Relaxed structures: Mg2Cd2HgTe5

The amount of Sb in Mg2Cd2HgTe5 was varied, by putting it in place of one Cd atom (site 1 of 2) in cells of 30 and 20 atoms. In each cell the atoms and the lattice relaxed.

Mg2Cd2HgTe5 (R3m), relaxed in PBEsol (VASP):
{"group": "R3m", "cell": {"a": 4.589, "c": 55.882}, "sites": [["Cd", "3a", 0, 0, 0.1997], ["Cd", "3a", 0, 0, 0.3999], ["Hg", "3a", 0, 0, 0.6002], ["Mg", "3a", 0, 0, 0.0006], ["Mg", "3a", 0, 0, 0.8002], ["Te", "3a", 0, 0, 0.1492], ["Te", "3a", 0, 0, 0.3495], ["Te", "3a", 0, 0, 0.5498], ["Te", "3a", 0, 0, 0.7502], ["Te", "3a", 0, 0, 0.9506]]}

Mg2Cd2HgTe5 (R3m), relaxed in TPSS (VASP):
{"group": "R3m", "cell": {"a": 4.657, "c": 56.738}, "sites": [["Cd", "3a", 0, 0, 0.1995], ["Cd", "3a", 0, 0, 0.3999], ["Hg", "3a", 0, 0, 0.6003], ["Mg", "3a", 0, 0, 0.0007], ["Mg", "3a", 0, 0, 0.8001], ["Te", "3a", 0, 0, 0.1489], ["Te", "3a", 0, 0, 0.3494], ["Te", "3a", 0, 0, 0.5498], ["Te", "3a", 0, 0, 0.7504], ["Te", "3a", 0, 0, 0.951]]}

Sb substituting for Cd (site 1 of 2) in Mg2Cd2HgTe5 (R3m), 16.7% Sb, spin-polarized, relaxed in PBEsol (VASP):
30
Lattice="0.0468 7.9626 0.0226 6.9193 -3.9408 0.0226 -2.4144 -1.394 -18.7773" pbc="T T T"
Mg 2.232 -1.359 -18.699
Mg -0.061 2.613 -18.699
Mg 4.554 2.629 -18.675
Te 4.548 -2.674 -17.841
Te 2.248 1.298 -17.825
Te -0.042 5.276 -17.841
Cd 4.539 -2.689 -15.026
Cd 2.245 1.296 -15.008
Cd -0.059 5.275 -15.026
Te -0.06 -0.034 -14.072
Te 4.561 -0.035 -14.087
Te 2.25 3.968 -14.087
Mg 4.585 -0.091 -11.304
Mg 0.012 0.007 -11.278
Mg 2.214 4.016 -11.304
Te 4.58 2.644 -10.717
Te 2.276 -1.336 -10.316
Te -0.019 2.639 -10.316
Sb 4.313 2.49 -7.728
Cd 2.32 -1.41 -7.473
Cd -0.061 2.714 -7.473
Te 4.63 -2.674 -6.507
Te -0.001 5.347 -6.507
Te 2.077 1.199 -6.395
Hg 4.654 -2.583 -3.671
Hg 0.09 5.323 -3.671
Hg 2.344 1.354 -3.472
Te 0.01 0.006 -2.733
Te 4.695 0.053 -2.722
Te 2.394 4.039 -2.722

Sb substituting for Cd (site 1 of 2) in Mg2Cd2HgTe5 (R3m), 16.7% Sb, spin-polarized, relaxed in TPSS (VASP):
30
Lattice="0.0283 8.0919 0.037 7.022 -4.0214 0.037 -2.5004 -1.4436 -19.1071" pbc="T T T"
Mg -2.482 -1.433 -19.061
Mg 2.226 -1.41 -18.995
Mg -0.108 2.633 -18.995
Te 4.568 -2.761 -18.141
Te 2.23 1.287 -18.121
Te -0.107 5.337 -18.141
Cd 4.555 -2.778 -15.277
Cd 2.222 1.283 -15.255
Cd -0.129 5.334 -15.277
Te -0.12 -0.069 -14.303
Te 4.563 -0.086 -14.312
Te 2.207 3.995 -14.312
Mg 4.564 -0.151 -11.5
Mg -0.077 -0.044 -11.479
Mg 2.152 4.028 -11.5
Te 4.533 2.617 -10.895
Te 2.223 -1.416 -10.518
Te -0.115 2.633 -10.518
Sb 4.383 2.531 -7.868
Cd 2.343 -1.436 -7.615
Cd -0.072 2.747 -7.615
Te 4.682 -2.695 -6.586
Te 0.006 5.402 -6.586
Te 2.145 1.239 -6.545
Hg 4.736 -2.595 -3.716
Hg 0.121 5.399 -3.716
Hg 2.383 1.376 -3.451
Te 0.009 0.005 -2.778
Te 4.777 0.062 -2.714
Te 2.442 4.106 -2.714

Sb substituting for Cd (site 1 of 2) in Mg2Cd2HgTe5 (R3m), 25% Sb, relaxed in PBEsol (VASP):
20
Lattice="2.2942 3.9787 -0.0006 -2.3297 3.9991 -0.1364 -1.1855 -1.972 36.845" pbc="T T T"
Mg 1.751 4.275 0.08
Te -0.59 2.974 0.904
Cd -0.674 3.016 3.708
Te -0.724 5.697 4.616
Mg -0.76 5.736 7.388
Te -0.787 0.445 8.536
Sb -0.871 3.145 10.446
Te -0.967 5.851 11.745
Hg -1.102 5.959 14.654
Te -1.114 0.659 15.582
Mg -1.197 0.708 18.396
Te -1.243 3.386 19.179
Cd -1.331 3.433 22.011
Te 0.95 2.113 23.017
Mg 0.881 2.148 25.819
Te -1.459 0.846 26.615
Cd -1.526 0.875 29.449
Te -1.574 3.554 30.315
Hg -1.643 3.588 33.145
Te 0.637 2.268 34.143
